Relaxed structures: Ag3Hg2In3Te8

In Ag3Hg2In3Te8, one Hg atom in 4 (site 1 of 2) was replaced by Al or Cd. All runs used one cell of 32 atoms, in which the atoms and the lattice relaxed.

Ag3Hg2In3Te8 (P-4), relaxed in BEEF-vdW (VASP):
{"group": "P-4", "cell": {"a": 6.68, "c": 13.161}, "sites": [["Ag", "1a", 0, 0, 0], ["Ag", "2g", 0, 0.5, 0.7548], ["Hg", "1b", 0, 0, 0.5], ["Hg", "1d", 0.5, 0.5, 0.5], ["In", "1c", 0.5, 0.5, 0], ["In", "2g", 0, 0.5, 0.2483], ["Te", "4h", 0.2465, 0.7486, 0.6302], ["Te", "4h", 0.2476, 0.2481, 0.8767]]}

Al substituting for Hg (site 1 of 2) in Ag3Hg2In3Te8 (P-4), 1 in 4, relaxed in r2SCAN (VASP):
{"group": "I-4", "cell": {"a": 9.242, "c": 25.749}, "sites": [["Ag", "4e", 0, 0, 0.2565], ["Ag", "8g", 0.2428, 0.7562, 0.1249], ["Al", "2a", 0, 0, 0], ["Hg", "2b", 0, 0, 0.5], ["Hg", "4f", 0, 0.5, 0.0052], ["In", "2c", 0, 0.5, 0.25], ["In", "2d", 0, 0.5, 0.75], ["In", "8g", 0.2435, 0.2487, 0.1263], ["Te", "8g", 0.0002, 0.2357, 0.9406], ["Te", "8g", 0.0029, 0.7463, 0.6845], ["Te", "8g", 0.0031, 0.2453, 0.4338], ["Te", "8g", 0.0032, 0.7583, 0.1904]]}

Al substituting for Hg (site 1 of 2) in Ag3Hg2In3Te8 (P-4), 1 in 4, relaxed in PBEsol (VASP):
{"group": "I-4", "cell": {"a": 9.129, "c": 25.603}, "sites": [["Ag", "4e", 0, 0, 0.2558], ["Ag", "8g", 0.2425, 0.7569, 0.1251], ["Al", "2a", 0, 0, 0], ["Hg", "2b", 0, 0, 0.5], ["Hg", "4f", 0, 0.5, 0.0047], ["In", "2c", 0, 0.5, 0.25], ["In", "2d", 0, 0.5, 0.75], ["In", "8g", 0.2447, 0.2497, 0.1264], ["Te", "8g", 0.0025, 0.2386, 0.9402], ["Te", "8g", 0.0052, 0.7607, 0.1903], ["Te", "8g", 0.0065, 0.7495, 0.6848], ["Te", "8g", 0.0066, 0.2459, 0.4339]]}

Al substituting for Hg (site 1 of 2) in Ag3Hg2In3Te8 (P-4), 1 in 4, relaxed in BEEF-vdW (VASP):
{"group": "I-4", "cell": {"a": 9.442, "c": 26.263}, "sites": [["Ag", "4e", 0, 0, 0.2576], ["Ag", "8g", 0.2416, 0.7576, 0.1253], ["Al", "2a", 0, 0, 0], ["Hg", "2b", 0, 0, 0.5], ["Hg", "4f", 0, 0.5, 0.0084], ["In", "2c", 0, 0.5, 0.25], ["In", "2d", 0, 0.5, 0.75], ["In", "8g", 0.2422, 0.2461, 0.1264], ["Te", "8g", 0.0003, 0.2346, 0.9415], ["Te", "8g", 0.0017, 0.7449, 0.6841], ["Te", "8g", 0.002, 0.2435, 0.4326], ["Te", "8g", 0.0027, 0.7585, 0.1911]]}

Cd substituting for Hg (site 1 of 2) in Ag3Hg2In3Te8 (P-4), 1 in 4, relaxed in r2SCAN (VASP):
{"group": "I-4", "cell": {"a": 9.24, "c": 25.799}, "sites": [["Ag", "4e", 0, 0, 0.25], ["Ag", "8g", 0.2489, 0.2499, 0.8731], ["Cd", "2a", 0, 0, 0], ["Hg", "2b", 0, 0, 0.5], ["Hg", "4f", 0, 0.5, 0.0003], ["In", "2c", 0, 0.5, 0.25], ["In", "2d", 0, 0.5, 0.75], ["In", "8g", 0.2497, 0.7501, 0.3744], ["Te", "8g", 0.0008, 0.7526, 0.1882], ["Te", "8g", 0.0008, 0.7526, 0.6882], ["Te", "8g", 0.002, 0.2487, 0.9357], ["Te", "8g", 0.0036, 0.2488, 0.4353]]}

Cd substituting for Hg (site 1 of 2) in Ag3Hg2In3Te8 (P-4), 1 in 4, relaxed in PBEsol (VASP):
{"group": "I-4", "cell": {"a": 9.137, "c": 25.601}, "sites": [["Ag", "4e", 0, 0, 0.25], ["Ag", "8g", 0.249, 0.2501, 0.8732], ["Cd", "2a", 0, 0, 0], ["Hg", "2b", 0, 0, 0.5], ["Hg", "4f", 0, 0.5, 0.0003], ["In", "2c", 0, 0.5, 0.25], ["In", "2d", 0, 0.5, 0.75], ["In", "8g", 0.2497, 0.75, 0.3744], ["Te", "8g", 0.0034, 0.7551, 0.6881], ["Te", "8g", 0.0036, 0.7551, 0.1882], ["Te", "8g", 0.0046, 0.2489, 0.9357], ["Te", "8g", 0.0061, 0.249, 0.4353]]}

Cd substituting for Hg (site 1 of 2) in Ag3Hg2In3Te8 (P-4), 1 in 4, relaxed in BEEF-vdW (VASP):
{"group": "I-4", "cell": {"a": 9.443, "c": 26.304}, "sites": [["Ag", "4e", 0, 0, 0.2503], ["Ag", "8g", 0.2487, 0.2499, 0.8728], ["Cd", "2a", 0, 0, 0], ["Hg", "2b", 0, 0, 0.5], ["Hg", "4f", 0, 0.5, 0.0004], ["In", "2c", 0, 0.5, 0.25], ["In", "2d", 0, 0.5, 0.75], ["In", "8g", 0.2497, 0.25, 0.1258], ["Te", "8g", 0.0001, 0.7519, 0.6882], ["Te", "8g", 0.0004, 0.7523, 0.1884], ["Te", "8g", 0.0016, 0.2478, 0.9355], ["Te", "8g", 0.0029, 0.2487, 0.4348]]}
